Relaxed structures: MgMnMo2N4

In MgMnMo2N4, one Mg atom in 4 was replaced by Cu or Cd. All runs used one cell of 32 atoms, in which the atoms and the lattice relaxed.

Cu substituting for Mg in MgMnMo2N4 (P-3m1), 1 in 4, spin-polarized, relaxed in PBEsol:
{"group": "P-3m1", "cell": {"a": 5.701, "c": 10.626}, "sites": [["Cu", "1b", 0, 0, 0.5], ["Mg", "3f", 0, 0.5, 0.5], ["Mn", "1a", 0, 0, 0], ["Mn", "3e", 0, 0.5, 0], ["Mo", "2c", 0, 0, 0.2455], ["Mo", "6i", 0.0006, 0.5003, 0.2422], ["N", "2d", "1/3", "2/3", 0.6351], ["N", "2d", "1/3", "2/3", 0.8872], ["N", "6i", 0.166, 0.332, 0.115], ["N", "6i", 0.1697, 0.3395, 0.3644]]}

Cd substituting for Mg in MgMnMo2N4 (P-3m1), 1 in 4, spin-polarized, relaxed in PBEsol:
{"group": "P-3m1", "cell": {"a": 5.738, "c": 10.705}, "sites": [["Cd", "1b", 0, 0, 0.5], ["Mg", "3f", 0, 0.5, 0.5], ["Mn", "1a", 0, 0, 0], ["Mn", "3e", 0, 0.5, 0], ["Mo", "2c", 0, 0, 0.2398], ["Mo", "6i", 0.0001, 0.5001, 0.76], ["N", "2d", "1/3", "2/3", 0.6354], ["N", "2d", "1/3", "2/3", 0.8869], ["N", "6i", 0.1665, 0.3329, 0.1134], ["N", "6i", 0.1724, 0.3447, 0.3598]]}
